Monoclinic Sn5SiAs6 from first principles

This crystal was modelled from GeAs (C2/m) by replacing 83.3% of the Ge by Sn in an ordered pattern, then replacing Ge by Si.

The DFT code relaxed the cell in r2SCAN+D3(BJ), with the DFT code's soft PAW datasets, plane waves to 500 eV, Gaussian smearing of 0.02 eV. A copy was also relaxed with the hybrid HSE06+D3(BJ) and rVV10.

Computing times, on virtual CPUs of a shared AMD EPYC server
Method | k-points | One run
r2SCAN+D3(BJ) | 7×7×3 | 3.7 min on 1 CPU
rVV10 | 7×7×3 | 2.3 min on 1 CPU
HISS | 4×4×2 | 2 min on 2 CPUs
HSE06+D3(BJ) | 4×4×2 | 1.7 min on 2 CPUs
One run is the wall time to compute the 12-atom cell from scratch, at fixed geometry with those k-points, plus any analysis of its bands, orbitals and charges, which differs between methods. Semilocal runs correct the energies, forces and stresses of HSE06+D3(BJ) for a coarse k-mesh, and a single run's time leaves them out.

HSE06+D3(BJ): In tests on layered crystals, this functional made a layer's own lattice about 1% too small, and put the layers about 3% too close. The HSE06+D3(BJ) k-mesh is coarse, which can put its gap about 0.1 eV off.

Property | r2SCAN+D3(BJ) | HSE06+D3(BJ) | rVV10
Band gap (eV) | 0.49 | 0.71 | 0.00
Formation energy (eV/atom) | −0.064 | −0.055 | −0.030
Volume per atom (Å³) | 27.08 | 25.11 | 28.35
Bulk modulus (GPa) | n/a | n/a | 33
Harmonic-mean electron mass (m_e) | 0.117 | 0.115 | n/a

In r2SCAN+D3(BJ) the valence edge is mainly As p and Sn p.

At 0 K, r2SCAN+D3(BJ) finds no imaginary vibration at the zone centre.

data_Sn5SiAs6
_symmetry_space_group_name_H-M 'Cm'
_symmetry_Int_Tables_number 8
_cell_length_a 16.422
_cell_length_b 3.991
_cell_length_c 10.045
_cell_angle_alpha 90
_cell_angle_beta 99.17
_cell_angle_gamma 90
loop_
_atom_site_label
_atom_site_fract_x
_atom_site_fract_y
_atom_site_fract_z
Sn1 0.9329 0 0.9004
Sn2 0.0778 0 0.0963
Si1 0.7476 0 0.2831
Sn3 0.2466 0 0.7243
Sn4 0.6281 0 0.4293
Sn5 0.3713 0 0.5633
As1 0.9701 0 0.6511
As2 0.0302 0 0.3364
As3 0.6416 0 0.6961
As4 0.3368 0 0.2987
As5 0.6767 0 0.0581
As6 0.3403 0 0.9628